Relaxed structures: LaTlSe2

In LaTlSe2, every Se atom was replaced by S or Te. Each began in the structure of LaTlSe2, and the atoms and the lattice relaxed within its symmetry.

LaTlSe2 (R-3m), relaxed in optB88-vdW (CP2K):
{"group": "R-3m", "cell": {"a": 4.421, "c": 23.171}, "sites": [["La", "3a", 0, 0, 0], ["Se", "6c", 0, 0, 0.2621], ["Tl", "3b", 0, 0, 0.5]]}

LaTlS2 (R-3m), relaxed in LDA (GPAW):
{"group": "R-3m", "cell": {"a": 4.185, "c": 21.407}, "sites": [["La", "3a", 0, 0, 0], ["S", "6c", 0, 0, 0.2628], ["Tl", "3b", 0, 0, 0.5]]}

LaTlS2 (R-3m), relaxed in optB88-vdW (CP2K):
{"group": "R-3m", "cell": {"a": 4.282, "c": 22.331}, "sites": [["La", "3a", 0, 0, 0], ["S", "6c", 0, 0, 0.2644], ["Tl", "3b", 0, 0, 0.5]]}

LaTlTe2 (R-3m), relaxed in PBEsol (VASP):
{"group": "R-3m", "cell": {"a": 4.575, "c": 23.856}, "sites": [["La", "3a", 0, 0, 0], ["Te", "6c", 0, 0, 0.2577], ["Tl", "3b", 0, 0, 0.5]]}

LaTlTe2 (R-3m), relaxed in LDA (GPAW):
{"group": "R-3m", "cell": {"a": 4.519, "c": 23.457}, "sites": [["La", "3a", 0, 0, 0], ["Te", "6c", 0, 0, 0.2565], ["Tl", "3b", 0, 0, 0.5]]}

LaTlTe2 (R-3m), relaxed in optB88-vdW (CP2K):
{"group": "R-3m", "cell": {"a": 4.669, "c": 24.571}, "sites": [["La", "3a", 0, 0, 0], ["Te", "6c", 0, 0, 0.259], ["Tl", "3b", 0, 0, 0.5]]}

LaTlS2 (R-3m), held on the lattice of LaTlSe2, relaxed in r2SCAN (VASP):
{"group": "R-3m", "cell": {"a": 4.416, "c": 22.997}, "sites": [["La", "3a", 0, 0, 0], ["S", "6c", 0, 0, 0.2677], ["Tl", "3b", 0, 0, 0.5]]}

LaTlS2 (R-3m), held on the lattice of LaTlSe2, relaxed in PBEsol (VASP):
{"group": "R-3m", "cell": {"a": 4.351, "c": 22.543}, "sites": [["La", "3a", 0, 0, 0], ["S", "6c", 0, 0, 0.267], ["Tl", "3b", 0, 0, 0.5]]}

LaTlS2 (R-3m), held on the lattice of LaTlSe2, relaxed in LDA (GPAW):
{"group": "R-3m", "cell": {"a": 4.307, "c": 22.159}, "sites": [["La", "3a", 0, 0, 0], ["S", "6c", 0, 0, 0.2658], ["Tl", "3b", 0, 0, 0.5]]}

LaTlS2 (R-3m), held on the lattice of LaTlSe2, relaxed in optB88-vdW (CP2K):
{"group": "R-3m", "cell": {"a": 4.421, "c": 23.171}, "sites": [["La", "3a", 0, 0, 0], ["S", "6c", 0, 0, 0.2676], ["Tl", "3b", 0, 0, 0.5]]}
